Relaxed structures: La3B2N4

The outermost plane of La on both faces of a (100) film of La3B2N4 was replaced by Y, Ce or Nd. The film has 36 atoms in its cell. They relaxed, at the in-plane lattice that an earlier step gave it.

A (100) film of La3B2N4, about 7 Å thick, relaxed in PBEsol:
36
Lattice="6.3647 0 0 0 10.9122 0 0 0 18.3815" pbc="T T F"
La 0 2.927 6.374
La 0 7.985 6.374
B 2.246 0 6.704
B 4.118 0 6.704
La 3.182 5.456 6.724
N 1.556 1.283 6.826
N 4.808 1.283 6.826
N 1.556 9.629 6.826
N 4.808 9.629 6.826
N 1.597 4.165 7.999
N 4.768 4.165 7.999
N 1.597 6.747 7.999
N 4.768 6.747 7.999
B 0.879 5.456 8.071
B 5.485 5.456 8.071
La 0 0 8.222
La 3.182 2.188 8.355
La 3.182 8.724 8.355
La 0 3.268 10.027
La 0 7.644 10.027
La 3.182 5.456 10.159
B 2.303 0 10.311
B 4.062 0 10.311
N 1.585 1.291 10.382
N 4.779 1.291 10.382
N 1.585 9.621 10.382
N 4.779 9.621 10.382
N 1.626 4.173 11.555
N 4.739 4.173 11.555
N 1.626 6.739 11.555
N 4.739 6.739 11.555
La 0 0 11.658
B 0.936 5.456 11.677
B 5.429 5.456 11.677
La 3.182 2.529 12.007
La 3.182 8.383 12.007

A (100) film of La3B2N4, about 7 Å thick, relaxed in r2SCAN:
36
Lattice="6.3647 0 0 0 10.9122 0 0 0 18.3815" pbc="T T F"
La 0 2.927 6.301
La 0 7.986 6.301
B 2.25 0 6.627
B 4.115 0 6.627
La 3.182 5.456 6.673
N 1.566 1.281 6.784
N 4.799 1.281 6.784
N 1.566 9.631 6.784
N 4.799 9.631 6.784
N 1.591 4.169 7.981
N 4.773 4.169 7.981
N 1.591 6.744 7.981
N 4.773 6.744 7.981
B 0.881 5.456 8.063
B 5.484 5.456 8.063
La 0 0 8.19
La 3.182 2.195 8.341
La 3.182 8.717 8.341
La 0 3.261 10.04
La 0 7.652 10.04
La 3.182 5.456 10.191
B 2.301 0 10.319
B 4.063 0 10.319
N 1.591 1.287 10.4
N 4.774 1.287 10.4
N 1.591 9.625 10.4
N 4.774 9.625 10.4
N 1.617 4.175 11.597
N 4.748 4.175 11.597
N 1.617 6.737 11.597
N 4.748 6.737 11.597
La 0 0 11.709
B 0.932 5.456 11.754
B 5.432 5.456 11.754
La 3.182 2.53 12.081
La 3.182 8.383 12.081

A (100) film of La3B2N4, about 7 Å thick, with Y for the outermost La, relaxed in PBEsol:
36
Lattice="6.3647 0 0 0 10.9122 0 0 0 18.6332" pbc="T T F"
Y 0 2.88 6.713
Y 0 8.033 6.713
B 2.233 0 6.839
B 4.132 0 6.839
La 3.182 5.456 6.802
N 1.538 1.285 6.963
N 4.826 1.285 6.963
N 1.538 9.627 6.963
N 4.826 9.627 6.963
N 1.575 4.159 8.065
N 4.79 4.159 8.065
N 1.575 6.753 8.065
N 4.79 6.753 8.065
B 0.881 5.456 8.152
B 5.484 5.456 8.152
La 0 0 8.354
La 3.182 2.188 8.435
La 3.182 8.724 8.435
La 0 3.268 10.198
La 0 7.644 10.198
La 3.182 5.456 10.279
B 2.301 0 10.481
B 4.063 0 10.481
N 1.607 1.297 10.568
N 4.757 1.297 10.568
N 1.607 9.616 10.568
N 4.757 9.616 10.568
N 1.644 4.171 11.67
N 4.721 4.171 11.67
N 1.644 6.741 11.67
N 4.721 6.741 11.67
La 0 0 11.831
B 0.949 5.456 11.794
B 5.415 5.456 11.794
Y 3.182 2.576 11.92
Y 3.182 8.336 11.92

A (100) film of La3B2N4, about 7 Å thick, with Y for the outermost La, relaxed in r2SCAN:
36
Lattice="6.3647 0 0 0 10.9122 0 0 0 18.6332" pbc="T T F"
Y 0 2.893 6.647
Y 0 8.02 6.647
La 3.182 5.456 6.737
B 2.234 0 6.771
B 4.131 0 6.771
N 1.546 1.285 6.928
N 4.818 1.285 6.928
N 1.546 9.628 6.928
N 4.818 9.628 6.928
N 1.571 4.163 8.042
N 4.794 4.163 8.042
N 1.571 6.749 8.042
N 4.794 6.749 8.042
B 0.882 5.456 8.134
B 5.483 5.456 8.134
La 0 0 8.325
La 3.182 2.196 8.423
La 3.182 8.716 8.423
La 0 3.26 10.211
La 0 7.652 10.211
La 3.182 5.456 10.308
B 2.301 0 10.499
B 4.064 0 10.499
N 1.611 1.293 10.592
N 4.753 1.293 10.592
N 1.611 9.619 10.592
N 4.753 9.619 10.592
N 1.636 4.171 11.705
N 4.728 4.171 11.705
N 1.636 6.741 11.705
N 4.728 6.741 11.705
La 0 0 11.896
B 0.948 5.456 11.862
B 5.416 5.456 11.862
Y 3.182 2.563 11.986
Y 3.182 8.349 11.986

A (100) film of La3B2N4, about 7 Å thick, with Ce for the outermost La, spin-polarized, relaxed in PBEsol:
36
Lattice="6.3647 0 0 0 10.9122 0 0 0 18.6332" pbc="T T F"
Ce 0 2.884 6.652
Ce 0 8.028 6.652
La 3.182 5.456 6.792
B 2.239 0 6.854
B 4.125 0 6.854
N 1.518 1.28 6.947
N 4.847 1.28 6.947
N 1.518 9.632 6.947
N 4.847 9.632 6.947
N 1.59 4.152 8.085
N 4.775 4.152 8.085
B 0.864 5.456 8.138
B 5.501 5.456 8.138
N 1.59 6.761 8.085
N 4.775 6.761 8.085
La 0 0 8.451
La 3.182 2.174 8.473
La 3.182 8.739 8.473
La 0 3.282 10.16
La 3.182 5.456 10.183
La 0 7.63 10.16
B 2.319 0 10.495
B 4.046 0 10.495
N 1.593 1.304 10.548
N 4.772 1.304 10.548
N 1.593 9.608 10.548
N 4.772 9.608 10.548
N 1.664 4.176 11.686
N 4.7 4.176 11.686
N 1.664 6.736 11.686
N 4.7 6.736 11.686
La 0 0 11.842
B 0.943 5.456 11.779
B 5.422 5.456 11.779
Ce 3.182 2.572 11.981
Ce 3.182 8.34 11.981

A (100) film of La3B2N4, about 7 Å thick, with Ce for the outermost La, spin-polarized, relaxed in r2SCAN (doubtful):
36
Lattice="6.3647 0 0 0 10.9122 0 0 0 18.6332" pbc="T T F"
Ce 0 2.895 6.534
Ce 0 8.017 6.534
B 2.241 0 6.779
B 4.123 0 6.779
La 3.182 5.456 6.754
N 1.54 1.281 6.909
N 4.824 1.281 6.909
N 1.54 9.631 6.909
N 4.824 9.631 6.909
N 1.591 4.163 8.086
N 4.774 4.163 8.086
N 1.591 6.749 8.086
N 4.774 6.749 8.086
B 0.87 5.456 8.155
B 5.494 5.456 8.155
La 0 0 8.39
La 3.182 2.184 8.463
La 3.182 8.728 8.463
La 0 3.272 10.17
La 3.182 5.456 10.243
La 0 7.641 10.17
B 2.312 0 10.479
B 4.053 0 10.479
N 1.592 1.293 10.547
N 4.773 1.293 10.547
N 1.592 9.619 10.547
N 4.773 9.619 10.547
N 1.642 4.175 11.725
N 4.723 4.175 11.725
N 1.642 6.737 11.725
N 4.723 6.737 11.725
La 0 0 11.879
B 0.941 5.456 11.855
B 5.424 5.456 11.855
Ce 3.182 2.561 12.1
Ce 3.182 8.351 12.1
